Relaxed structures: Ba2MgWO6

In Ba2MgWO6, every Ba atom was replaced by Ca or Pb. Each began in the structure of Ba2MgWO6, and the atoms and the lattice relaxed within its symmetry.

Ba2MgWO6 (Fm-3m), relaxed in LDA (VASP):
{"group": "Fm-3m", "cell": {"a": 7.997}, "sites": [["Ba", "8c", 0.25, 0.25, 0.25], ["Mg", "4b", 0, 0, 0.5], ["O", "24e", 0, 0, 0.2406], ["W", "4a", 0, 0, 0]]}

Ba2MgWO6 (Fm-3m), relaxed in vdW-DF2 (SIESTA):
{"group": "Fm-3m", "cell": {"a": 8.325}, "sites": [["Ba", "8c", 0.25, 0.25, 0.25], ["Mg", "4b", 0, 0, 0.5], ["O", "24e", 0, 0, 0.238], ["W", "4a", 0, 0, 0]]}

Ca2MgWO6 (Fm-3m), unstable to distortion according to a learned potential, relaxed in r2SCAN (VASP):
{"group": "Fm-3m", "cell": {"a": 7.794}, "sites": [["Ca", "8c", 0.25, 0.25, 0.25], ["Mg", "4b", 0, 0, 0.5], ["O", "24e", 0, 0, 0.2447], ["W", "4a", 0, 0, 0]]}

Ca2MgWO6 (Fm-3m), unstable to distortion according to a learned potential, relaxed in PBEsol (Quantum ESPRESSO):
{"group": "Fm-3m", "cell": {"a": 7.78}, "sites": [["Ca", "8c", 0.25, 0.25, 0.25], ["Mg", "4b", 0, 0, 0.5], ["O", "24e", 0, 0, 0.2449], ["W", "4a", 0, 0, 0]]}

Ca2MgWO6 (Fm-3m), unstable to distortion according to a learned potential, relaxed in vdW-DF2 (SIESTA):
{"group": "Fm-3m", "cell": {"a": 7.961}, "sites": [["Ca", "8c", 0.25, 0.25, 0.25], ["Mg", "4b", 0, 0, 0.5], ["O", "24e", 0, 0, 0.2442], ["W", "4a", 0, 0, 0]]}

Pb2MgWO6 (Fm-3m), unstable to distortion according to a learned potential, relaxed in r2SCAN (VASP):
{"group": "Fm-3m", "cell": {"a": 7.976}, "sites": [["Mg", "4b", 0, 0, 0.5], ["O", "24e", 0, 0, 0.2416], ["Pb", "8c", 0.25, 0.25, 0.25], ["W", "4a", 0, 0, 0]]}

Pb2MgWO6 (Fm-3m), unstable to distortion according to a learned potential, relaxed in PBEsol (Quantum ESPRESSO):
{"group": "Fm-3m", "cell": {"a": 7.949}, "sites": [["Mg", "4b", 0, 0, 0.5], ["O", "24e", 0, 0, 0.242], ["Pb", "8c", 0.25, 0.25, 0.25], ["W", "4a", 0, 0, 0]]}

Pb2MgWO6 (Fm-3m), unstable to distortion according to a learned potential, relaxed in LDA (VASP):
{"group": "Fm-3m", "cell": {"a": 7.879}, "sites": [["Mg", "4b", 0, 0, 0.5], ["O", "24e", 0, 0, 0.243], ["Pb", "8c", 0.25, 0.25, 0.25], ["W", "4a", 0, 0, 0]]}

Pb2MgWO6 (Fm-3m), unstable to distortion according to a learned potential, relaxed in vdW-DF2 (SIESTA):
{"group": "Fm-3m", "cell": {"a": 8.198}, "sites": [["Mg", "4b", 0, 0, 0.5], ["O", "24e", 0, 0, 0.2403], ["Pb", "8c", 0.25, 0.25, 0.25], ["W", "4a", 0, 0, 0]]}

Pb2MgWO6 (Fm-3m), held on the lattice of Ba2MgWO6, relaxed in r2SCAN (VASP):
{"group": "Fm-3m", "cell": {"a": 8.114}, "sites": [["Mg", "4b", 0, 0, 0.5], ["O", "24e", 0, 0, 0.2392], ["Pb", "8c", 0.25, 0.25, 0.25], ["W", "4a", 0, 0, 0]]}

Pb2MgWO6 (Fm-3m), held on the lattice of Ba2MgWO6, relaxed in PBEsol (Quantum ESPRESSO):
{"group": "Fm-3m", "cell": {"a": 8.088}, "sites": [["Mg", "4b", 0, 0, 0.5], ["O", "24e", 0, 0, 0.2396], ["Pb", "8c", 0.25, 0.25, 0.25], ["W", "4a", 0, 0, 0]]}

Pb2MgWO6 (Fm-3m), held on the lattice of Ba2MgWO6, relaxed in vdW-DF2 (SIESTA):
{"group": "Fm-3m", "cell": {"a": 8.325}, "sites": [["Mg", "4b", 0, 0, 0.5], ["O", "24e", 0, 0, 0.2383], ["Pb", "8c", 0.25, 0.25, 0.25], ["W", "4a", 0, 0, 0]]}
